Crystal record: Ag4Pd2GaAl (P-6m2)

Ag4Pd2GaAl was modelled from Mg4Pd2GaAl (P-6m2) by replacing Mg by Ag.

Method
We optimised the atoms and lattice with plane-wave r2SCAN in our DFT code, keeping the symmetry. For comparison we relaxed it with PBEsol (our DFT code) and the machine-learned potential SevenNet-l3i5.

Computing times, on virtual CPUs of a shared AMD EPYC server
Method | k-points | One run
r2SCAN (our DFT code) | 11×11×5 | 1.8 min on 1 CPU
PBEsol (our DFT code) | 11×11×5 | 52 s on 1 CPU
LAK (VASP) | 11×11×5 | not given
r2SCAN-L (VASP) | 11×11×5 | not given
HSE06 (our DFT code) | 9×9×4 | 2.3 min on 8 CPUs
SevenNet-l3i5 | n/a | under 1 s on 1 CPU
One run is the wall time to compute the 8-atom cell from scratch, at fixed geometry with those k-points, plus any analysis of its bands, orbitals and charges, which differs between methods.

The density of states is a broadened average over interpolated bands, and can be 20% or more from the value at the Fermi level itself.

Properties
Formation energy (eV/atom): r2SCAN gives −0.196, PBEsol gives −0.208, SevenNet-l3i5 gives −0.262
Volume per atom (Å³): r2SCAN gives 17.23, PBEsol gives 16.73, SevenNet-l3i5 gives 17.65
Bulk modulus (GPa): PBEsol gives 121, SevenNet-l3i5 gives 105
Density of states at E_F (states/eV per atom): r2SCAN gives 0.37, PBEsol gives 0.39
Shear modulus (GPa): PBEsol gives 29, SevenNet-l3i5 gives 25
Debye temperature from elasticity (K): PBEsol gives 235, SevenNet-l3i5 gives 218

It has no band gap in r2SCAN. It has none in HSE06 either.

Stability
At 0 K, PBEsol finds an imaginary vibration in a supercell of 256 atoms, which may only come from too few k-points.

Structure
Hexagonal, P-6m2 (No. 187), with a = 4.322 Å, c = 8.518 Å
Ag 2i (2/3, 1/3, 0.334), 2g (0, 0, 0.169)
Al 1d (1/3, 2/3, 1/2)
Ga 1c (1/3, 2/3, 0)
Pd 1e (2/3, 1/3, 0), 1b (0, 0, 1/2)